Relaxed structures: NbAuAl

One point defect at a time was put into NbAuAl: Nb vacancy; Au-on-Nb antisite. The perfect cell has 36 atoms. Its lattice was held, and the atoms relaxed.

A neutral Nb vacancy in NbAuAl (P-6m2), 36-atom cell, relaxed in r2SCAN:
{"group": "P-6m2", "cell": {"a": 8.771, "c": 9.112}, "sites": [["Al", "1d", "1/3", "2/3", 0.5], ["Al", "2h", "1/3", "2/3", 0.1614], ["Al", "3k", 0.336, 0.168, 0.5], ["Al", "6n", 0.3302, 0.1651, 0.1605], ["Au", "1f", "2/3", "1/3", 0.5], ["Au", "2i", "2/3", "1/3", 0.1737], ["Au", "3k", 0.1686, 0.3372, 0.5], ["Au", "6n", 0.1655, 0.331, 0.17], ["Nb", "2g", 0, 0, 0.3446], ["Nb", "3j", 0.5011, 0.0022, 0], ["Nb", "6n", 0.0012, 0.5006, 0.331]]}

A neutral Nb vacancy in NbAuAl (P-6m2), 36-atom cell, relaxed in PBEsol:
{"group": "P-6m2", "cell": {"a": 8.748, "c": 8.999}, "sites": [["Al", "1d", "1/3", "2/3", 0.5], ["Al", "2h", "1/3", "2/3", 0.1625], ["Al", "3k", 0.3355, 0.1677, 0.5], ["Al", "6n", 0.3301, 0.1651, 0.161], ["Au", "1f", "2/3", "1/3", 0.5], ["Au", "2i", "2/3", "1/3", 0.1742], ["Au", "3k", 0.1685, 0.3369, 0.5], ["Au", "6n", 0.1659, 0.3317, 0.1691], ["Nb", "2g", 0, 0, 0.3432], ["Nb", "3j", 0.5012, 0.0023, 0], ["Nb", "6n", 0.0013, 0.5007, 0.3313]]}

A neutral Au-on-Nb antisite in NbAuAl (P-6m2), 36-atom cell, relaxed in r2SCAN:
{"group": "P-6m2", "cell": {"a": 8.771, "c": 9.112}, "sites": [["Al", "1d", "1/3", "2/3", 0.5], ["Al", "2h", "1/3", "2/3", 0.158], ["Al", "3k", 0.3354, 0.1677, 0.5], ["Al", "6n", 0.3312, 0.1656, 0.1607], ["Au", "1a", 0, 0, 0], ["Au", "1f", "2/3", "1/3", 0.5], ["Au", "2i", "2/3", "1/3", 0.1781], ["Au", "3k", 0.1684, 0.3368, 0.5], ["Au", "6n", 0.1671, 0.3342, 0.1727], ["Nb", "2g", 0, 0, 0.3422], ["Nb", "3j", 0.5033, 0.0065, 0], ["Nb", "6n", 0.0014, 0.5007, 0.3318]]}

A neutral Au-on-Nb antisite in NbAuAl (P-6m2), 36-atom cell, relaxed in PBEsol:
{"group": "P-6m2", "cell": {"a": 8.748, "c": 8.999}, "sites": [["Al", "1d", "1/3", "2/3", 0.5], ["Al", "2h", "1/3", "2/3", 0.1598], ["Al", "3k", 0.3349, 0.1675, 0.5], ["Al", "6n", 0.3315, 0.1657, 0.1616], ["Au", "1a", 0, 0, 0], ["Au", "1f", "2/3", "1/3", 0.5], ["Au", "2i", "2/3", "1/3", 0.1785], ["Au", "3k", 0.1683, 0.3366, 0.5], ["Au", "6n", 0.1672, 0.3343, 0.1715], ["Nb", "2g", 0, 0, 0.3413], ["Nb", "3j", 0.5031, 0.0063, 0], ["Nb", "6n", 0.0016, 0.5008, 0.332]]}
